Crystal record: MgLaNiSi2 (I-4m2)

This crystal was modelled from MgLaPdSi2 (I-4m2) by replacing Pd by Ni.

How was it computed?
The DFT code relaxed the cell in r2SCAN, with the DFT code's soft PAW datasets, plane waves to 500 eV, Gaussian smearing of 0.1 eV. A copy was also relaxed with the hybrid HSE06.

Computing times, on virtual CPUs of a shared AMD EPYC server
Method | k-points | One run
r2SCAN | 9×9×9 | 53 s on 1 CPU
r2SCAN+rVV10 | 9×9×9 | 26 s on 1 CPU
HSE06 | 7×7×7 | 77 s on 2 CPUs
PBEsol+DMFT (w2dynamics) | 10×10×10 | not given
One run is the wall time to compute the 5-atom cell from scratch, at fixed geometry with those k-points, plus any analysis of its bands, orbitals and charges, which differs between methods. DMFT's k-points and times are for primitive cells, which can have fewer atoms, and one run covers its bands and all the iterations of its loop.

In a related crystal, the Drude plasma energy (mean over directions) still moved with a finer grid through the Fermi surface. The properties listed below are for a state with no moment on Ni. The plasma energy is the unscreened one, from the bands' slopes on the Fermi surface, which was sampled on a fine grid of its own, and not on the k-mesh. It is not the plasmon's energy, which is shifted by transitions between bands. Among metals that have been measured, Drude fits to optical data mostly come within 10% of such values for simple and noble metals. They are up to about 40% lower for transition metals and their compounds, and lower still for strongly correlated ones. The mean over directions is a root mean square. The resistivity is only the part that phonons cause in a perfect, ordered crystal, by the Boltzmann equation with harmonic phonons and no thermal expansion. In tests, half of 74 compounds measured 1.1 to 2 times r2SCAN's value, or 1.2 to 2.1 times PBEsol's, in part from their defects. A quarter measured more, carbides often several times as much, and a few about a third less than was computed. The mean over directions is the inverse of the mean conductivity, and is near a polycrystal's value. HSE06 tends to make a metal's bands too wide and its moments too large, so a GGA is often nearer to measurement.

Where are the atoms?
data_MgLaNiSi2
_symmetry_space_group_name_H-M 'I-4m2'
_symmetry_Int_Tables_number 119
_cell_length_a 4.174
_cell_length_b 4.174
_cell_length_c 10.566
_cell_angle_alpha 90
_cell_angle_beta 90
_cell_angle_gamma 90
loop_
_atom_site_label
_atom_site_fract_x
_atom_site_fract_y
_atom_site_fract_z
Mg1 0 0.5 0.25
Si1 0 0 0.3855
Ni1 0.5 0 0.25
La1 0 0 0

What is known of its stability?
At 0 K, r2SCAN finds no imaginary vibration in a supercell of 135 atoms.

What does the calculation predict?
Property | Method and value
Formation energy (eV/atom) | r2SCAN gives −0.591, HSE06 gives −0.617
Volume per atom (Å³) | r2SCAN gives 18.40, HSE06 gives 18.31
Resistivity from phonons at 300 K (mean over directions), in μΩ cm | r2SCAN gives 18.7
Drude plasma energy (mean over directions), in eV | r2SCAN gives 3.68

It has no band gap in r2SCAN. It has none in HSE06 either. Dynamical mean-field theory (PBEsol+DMFT in w2dynamics; U = 8.5 eV and J = 0.93 eV on Ni d; no 4f states) describes the paramagnet at 600 K. Such results depend on U and J. The paramagnet is a Fermi liquid. It has a mass enhancement of 1.1 and no large unscreened d moment.